Relaxed structures: CaLa2PbO6

In CaLa2PbO6, every Ca atom was replaced by Mg, Zn, Sr or Ba. Each began in the structure of CaLa2PbO6, and the atoms and the lattice relaxed within its symmetry.

MgLa2PbO6 (R-3), unstable to distortion according to a learned potential, relaxed in PBEsol (VASP):
{"group": "R-3", "cell": {"a": 5.816, "c": 13.768}, "sites": [["La", "6c", 0, 0, 0.2434], ["Mg", "3a", 0, 0, 0], ["O", "18f", 0.0131, 0.6045, 0.7505], ["Pb", "3b", 0, 0, 0.5]]}

MgLa2PbO6 (R-3), unstable to distortion according to a learned potential, relaxed in r2SCAN (VASP):
{"group": "R-3", "cell": {"a": 5.826, "c": 13.856}, "sites": [["La", "6c", 0, 0, 0.2457], ["Mg", "3a", 0, 0, 0], ["O", "18f", 0.0106, 0.6008, 0.7496], ["Pb", "3b", 0, 0, 0.5]]}

ZnLa2PbO6 (R-3), relaxed in PBEsol (VASP):
{"group": "R-3", "cell": {"a": 5.857, "c": 13.726}, "sites": [["La", "6c", 0, 0, 0.2407], ["O", "18f", 0.0135, 0.6073, 0.7515], ["Pb", "3b", 0, 0, 0.5], ["Zn", "3a", 0, 0, 0]]}

ZnLa2PbO6 (R-3), relaxed in r2SCAN (VASP):
{"group": "R-3", "cell": {"a": 5.868, "c": 13.829}, "sites": [["La", "6c", 0, 0, 0.2439], ["O", "18f", 0.0096, 0.6035, 0.7502], ["Pb", "3b", 0, 0, 0.5], ["Zn", "3a", 0, 0, 0]]}

BaLa2PbO6 (R-3), relaxed in PBEsol (VASP):
{"group": "R-3", "cell": {"a": 6.33, "c": 15.294}, "sites": [["Ba", "3a", 0, 0, 0], ["La", "6c", 0, 0, 0.2862], ["O", "18f", 0.0056, 0.7316, 0.4096], ["Pb", "3b", 0, 0, 0.5]]}

BaLa2PbO6 (R-3), relaxed in r2SCAN (VASP):
{"group": "R-3", "cell": {"a": 6.367, "c": 15.332}, "sites": [["Ba", "3a", 0, 0, 0], ["La", "6c", 0, 0, 0.2847], ["O", "18f", 0.0061, 0.7324, 0.4105], ["Pb", "3b", 0, 0, 0.5]]}

SrLa2PbO6 (R-3), held on the lattice of CaLa2PbO6, relaxed in HSE06 (VASP):
{"group": "R-3", "cell": {"a": 6.042, "c": 14.7}, "sites": [["La", "6c", 0, 0, 0.2746], ["O", "18f", 0.0212, 0.2898, 0.5887], ["Pb", "3b", 0, 0, 0.5], ["Sr", "3a", 0, 0, 0]]}

SrLa2PbO6 (R-3), held on the lattice of CaLa2PbO6, relaxed in PBEsol (VASP):
{"group": "R-3", "cell": {"a": 6.034, "c": 14.625}, "sites": [["La", "6c", 0, 0, 0.2745], ["O", "18f", 0.0221, 0.2915, 0.5898], ["Pb", "3b", 0, 0, 0.5], ["Sr", "3a", 0, 0, 0]]}

SrLa2PbO6 (R-3), held on the lattice of CaLa2PbO6, relaxed in r2SCAN (VASP):
{"group": "R-3", "cell": {"a": 6.06, "c": 14.635}, "sites": [["La", "6c", 0, 0, 0.2718], ["O", "18f", 0.023, 0.2926, 0.5886], ["Pb", "3b", 0, 0, 0.5], ["Sr", "3a", 0, 0, 0]]}
